Relaxed structures: GeSi13

Biaxial strain was applied to GeSi13 in the (0001) plane. Positive strain is tensile. Indices refer to the conventional cell of the ordered crystal (R3m). On the cubic axes of the simpler crystal in which Si and Ge aren't told apart, (0001) is of the type {111}. The atoms and the rest of the lattice relaxed, so that the only stress is the imposed one.

GeSi13 (R3m), -2% biaxial strain in the (0001) plane, relaxed in PBE (VASP):
{"group": "R3m", "cell": {"a": 3.803, "c": 67.042}, "sites": [["Ge", "3a", 0, 0, 0.5002], ["Si", "3a", 0, 0, 0.0713], ["Si", "3a", 0, 0, 0.1066], ["Si", "3a", 0, 0, 0.215], ["Si", "3a", 0, 0, 0.2503], ["Si", "3a", 0, 0, 0.3572], ["Si", "3a", 0, 0, 0.3925], ["Si", "3a", 0, 0, 0.5362], ["Si", "3a", 0, 0, 0.6431], ["Si", "3a", 0, 0, 0.6784], ["Si", "3a", 0, 0, 0.7854], ["Si", "3a", 0, 0, 0.8205], ["Si", "3a", 0, 0, 0.9291], ["Si", "3a", 0, 0, 0.9643]]}

GeSi13 (R3m), -1% biaxial strain in the (0001) plane, relaxed in PBE (VASP):
{"group": "R3m", "cell": {"a": 3.842, "c": 66.752}, "sites": [["Ge", "3a", 0, 0, 0.5001], ["Si", "3a", 0, 0, 0.0712], ["Si", "3a", 0, 0, 0.1066], ["Si", "3a", 0, 0, 0.2149], ["Si", "3a", 0, 0, 0.2504], ["Si", "3a", 0, 0, 0.3571], ["Si", "3a", 0, 0, 0.3926], ["Si", "3a", 0, 0, 0.5363], ["Si", "3a", 0, 0, 0.643], ["Si", "3a", 0, 0, 0.6785], ["Si", "3a", 0, 0, 0.7853], ["Si", "3a", 0, 0, 0.8206], ["Si", "3a", 0, 0, 0.929], ["Si", "3a", 0, 0, 0.9644]]}

GeSi13 (R3m), +1% biaxial strain in the (0001) plane, relaxed in PBE (VASP):
{"group": "R3m", "cell": {"a": 3.92, "c": 66.216}, "sites": [["Ge", "3a", 0, 0, 0.4999], ["Si", "3a", 0, 0, 0.071], ["Si", "3a", 0, 0, 0.1068], ["Si", "3a", 0, 0, 0.2147], ["Si", "3a", 0, 0, 0.2505], ["Si", "3a", 0, 0, 0.357], ["Si", "3a", 0, 0, 0.3927], ["Si", "3a", 0, 0, 0.5365], ["Si", "3a", 0, 0, 0.6429], ["Si", "3a", 0, 0, 0.6787], ["Si", "3a", 0, 0, 0.7851], ["Si", "3a", 0, 0, 0.8208], ["Si", "3a", 0, 0, 0.9288], ["Si", "3a", 0, 0, 0.9646]]}

GeSi13 (R3m), +2% biaxial strain in the (0001) plane, relaxed in PBE (VASP):
{"group": "R3m", "cell": {"a": 3.959, "c": 65.972}, "sites": [["Ge", "3a", 0, 0, 0.4998], ["Si", "3a", 0, 0, 0.0709], ["Si", "3a", 0, 0, 0.1069], ["Si", "3a", 0, 0, 0.2147], ["Si", "3a", 0, 0, 0.2506], ["Si", "3a", 0, 0, 0.3569], ["Si", "3a", 0, 0, 0.3928], ["Si", "3a", 0, 0, 0.5366], ["Si", "3a", 0, 0, 0.6428], ["Si", "3a", 0, 0, 0.6787], ["Si", "3a", 0, 0, 0.785], ["Si", "3a", 0, 0, 0.8208], ["Si", "3a", 0, 0, 0.9287], ["Si", "3a", 0, 0, 0.9647]]}

GeSi13 (R3m), +2% biaxial strain in the (0001) plane, other dimensions held, relaxed in PBE (VASP):
{"group": "R3m", "cell": {"a": 3.959, "c": 66.459}, "sites": [["Ge", "3a", 0, 0, 0.4998], ["Si", "3a", 0, 0, 0.071], ["Si", "3a", 0, 0, 0.1068], ["Si", "3a", 0, 0, 0.2147], ["Si", "3a", 0, 0, 0.2506], ["Si", "3a", 0, 0, 0.3569], ["Si", "3a", 0, 0, 0.3928], ["Si", "3a", 0, 0, 0.5365], ["Si", "3a", 0, 0, 0.6429], ["Si", "3a", 0, 0, 0.6787], ["Si", "3a", 0, 0, 0.7851], ["Si", "3a", 0, 0, 0.8208], ["Si", "3a", 0, 0, 0.9288], ["Si", "3a", 0, 0, 0.9646]]}
